Triclinic Fe2Pd2Ni3Pt3 from first principles

Fe2Pd2Ni3Pt3 was derived from FePdNi3 (P-1) by replacing 50% of the Ni by Pt in an ordered pattern.

The geometry is from r2SCAN (VASP, 450 eV cutoff). Values from PBEsol (VASP) follow a separate relaxation.

Computing times, on virtual CPUs of a shared Intel Xeon server
Method | k-points | One run
r2SCAN (VASP) | 8×7×6 | not given
r2SCAN (GPAW) | 8×7×6 | 42 min on 8 CPUs
PBEsol (VASP) | 8×7×6 | not given
r2SCAN-L (VASP) | 8×7×6 | not given
One run is the wall time to compute the 10-atom cell from scratch, at fixed geometry with those k-points, plus any analysis of its bands, orbitals and charges, which differs between methods.

r2SCAN tends to overstate a metal's moments. The spins were started parallel, and another order may lie lower.

{"space_group": "P1 (No. 1)", "abc_angstrom": [4.611, 5.318, 5.964], "angles": [77.53, 75.05, 73.27], "sites": [["Fe", "1a", 0.2145, 0.292, 0.592], ["Fe", "1a", 0.7877, 0.7052, 0.4023], ["Pt", "1a", 0.1835, 0.7951, 0.5936], ["Ni", "1a", 0.7987, 0.2057, 0.4032], ["Ni", "1a", 0.4022, 0.5923, 0.2079], ["Pt", "1a", 0.6065, 0.4014, 0.7878], ["Pt", "1a", 0.4125, 0.0975, 0.2083], ["Ni", "1a", 0.5935, 0.9069, 0.7887], ["Pd", "1a", 0.0138, 0.998, 0.0016], ["Pd", "1a", 0.9872, 0.5059, 0.0145]]}

Property | Method and value
Formation energy (eV/atom) | r2SCAN gives −0.168, PBEsol gives −0.103
Spin moment per atom (μB) | r2SCAN gives 1.05, PBEsol gives 0.96
Volume per atom (Å³) | r2SCAN gives 13.37, PBEsol gives 13.00

It has no band gap in r2SCAN.

At 0 K, the machine-learned potential PET-OMat-S finds no imaginary vibration in a supercell of 80 atoms. Its r2SCAN energy of mixing from FePdNi3 and FePdPt3 in the P-1 structure is −35 meV/atom.